Tetragonal WMo2Ni from first principles

This crystal was derived from WCo2Ni (I4/mmm) by replacing Co by Ru, then replacing Ru by Mo.

Method
Structure relaxed by r2SCAN in our DFT code. Relaxed separately: the hybrid HSE06 (our DFT code), PBEsol (our DFT code) and the machine-learned potential PET-OMat-S.

Computing times, on virtual CPUs of a shared AMD EPYC server
Method | k-points | One run
r2SCAN (our DFT code) | 14×14×14 | 45 s on 1 CPU
PBEsol (our DFT code) | 14×14×14 | 33 s on 1 CPU
r2SCAN (our DFT code, second run) | 14×14×14 | 33 s on 1 CPU
OFR2 (VASP) | 14×14×14 | not given
HSE06 (our DFT code) | 11×11×11 | 27 s on 8 CPUs
RPA@PBEsol (VASP) | n/a | not given
PET-OMat-S | n/a | under 1 s on 1 CPU
PBEsol+DMFT (w2dynamics) | 16×16×16 | not given
One run is the wall time to compute the 4-atom cell from scratch, at fixed geometry with those k-points, plus any analysis of its bands, orbitals and charges, which differs between methods. The RPA's time for a cell covers about twenty starts of its program, on the primitive cell and several k-meshes, which count as one run. DMFT's k-points and times are for primitive cells, which can have fewer atoms, and one run covers its bands and all the iterations of its loop.

The properties listed below are for a state with no moment on Ni. HSE06 tends to make a metal's bands too wide and its moments too large, so a GGA is often nearer to measurement. The density of states is a broadened average over interpolated bands, and can be 20% or more from the value at the Fermi level itself.

Structure
The crystal is tetragonal (I4/mmm). Its primitive cell in JSON:
{"lattice_angstrom": [[-2.0215, 2.0215, 3.5543], [2.0215, -2.0215, 3.5543], [2.0215, 2.0215, -3.5543]], "species": ["Mo", "Mo", "Ni", "W"], "fractional": [[0.75, 0.25, 0.5], [0.25, 0.75, 0.5], [0.5, 0.5, 0.0], [0.0, 0.0, 0.0]]}

Properties
Formation energy (eV/atom): r2SCAN gives 0.253, HSE06 gives 0.343, PBEsol gives 0.197, PET-OMat-S gives 0.192
Volume per atom (Å³): r2SCAN gives 14.53, HSE06 gives 14.40, PBEsol gives 14.28, PET-OMat-S gives 14.72
Bulk modulus (GPa): PBEsol gives 267, PET-OMat-S gives 238
Density of states at E_F (states/eV per atom): r2SCAN gives 0.85, HSE06 gives 0.67, PBEsol gives 0.90
Shear modulus (GPa): PBEsol gives 57, PET-OMat-S gives 69
Debye temperature from elasticity (K): PBEsol gives 296, PET-OMat-S gives 324

It has no band gap in r2SCAN, and the states at the Fermi level are mainly Mo d and W d. It has none in HSE06 either. Dynamical mean-field theory (PBEsol+DMFT in w2dynamics; U = 3.2 eV and J = 0.53 eV on Mo d; U = 8.5 eV and J = 0.93 eV on Ni d) describes the paramagnet at 600 K. Such results depend on U and J. The paramagnet is a Fermi liquid. It has a mass enhancement of 1.2 and no large unscreened d moment.

Stability
At 0 K, r2SCAN finds no imaginary vibration at the zone centre. In r2SCAN it is unstable against its elements. The RPA's numerical error is about 5 meV per atom in a crystal with a clear gap and 15 in one without (40 in a magnetic metal), or at times three times that, so it doesn't resolve smaller differences. Its formation energies count from magnetic elements whose own energies can be 0.1 to 0.2 eV per atom off. In RPA@PBEsol (VASP), at the r2SCAN geometry and so with some strain energy, this crystal's formation energy from the elements is 0.232 eV/atom.